Magnetic moments of LiTmLa2Ni3 (Cmcm)

The starting structure is that of La3Ni3Zn (Cmcm), with the La on one of its sites replaced by Tm, and Zn replaced by Li.

VASP relaxed the atoms and the lattice in PBE, with PBE PAW potentials (Li_sv, Ni_pv, La, Tm_3), a 520 eV cutoff, Gaussian smearing of 0.1 eV and 7×7×2 k-points along the computed cell's own vectors. The spins are collinear and spin–orbit coupling is left out, so no moment has an orbital part. An atom's moment is the part within a sphere round it, so the atoms' moments needn't add up to the cell's.

Computing times, on virtual CPUs of a shared Intel Xeon server
Method | k-points | Work | Runs | Total CPU time
PBE (VASP) | 7×7×2 | 1 cell of 14 atoms, relaxed | 8 | 48 h
A total includes any relaxation, mostly from another method's geometry, and further runs for band edges, spin states, other properties or references, whose cells and meshes can differ.

The 4f electrons of Tm are frozen in the core, as in Tm³⁺, so no computed moment includes theirs. By Hund's rules the free ion has 7 μB, from spin and orbit together, and a crystal's field can lower that. The PBE formation energy is against the pure elements, each relaxed by the same method, and has no fitted corrections. In a test on known compounds, such values lay typically 0.05 eV per atom from measured enthalpies, and over 0.18 in one case of ten. It doesn't show whether the crystal is stable against other compounds.

Property | Method and value
Net spin moment of the 14-atom cell, without the 4f electrons of Tm | PBE gives 0.00 μB
Formation energy | PBE gives −0.275 eV/atom
Volume | PBE gives 20.73 Å³ per atom

In PBE the state given has no atom with a moment of 0.1 μB or more, and no gap or one of under 0.1 eV. Its spins started with sizes of 1.5 μB on Ni. The crystal was first relaxed from a start with parallel spins, and two other patterns of signs were then tried at that geometry. Both ended with much the same moments as the first. An order that wasn't tried may lie lower. The relaxation kept the symmetry of the atoms and their starting spins. Any distortions of under 0.02 Å were then averaged out.

The crystal is orthorhombic, Cmcm (No. 63), with a = 3.852 Å, b = 10.244 Å, c = 14.708 Å. These and the sites are of the conventional cell, and the computed one has 14 atoms.

Element | Site | Position | Spin moment in PBE, without the 4f electrons of Tm (μB)
Li | 4a | 0, 0, 0 | 0.00
Ni | 4c | 0, 0.2589, 1/4 | 0.00
Ni | 8f | 0, 0.4039, 0.1086 | 0.00
La | 8f | 0, 0.6928, 0.1078 | 0.00
Tm | 4c | 0, 0.0328, 3/4 | 0.00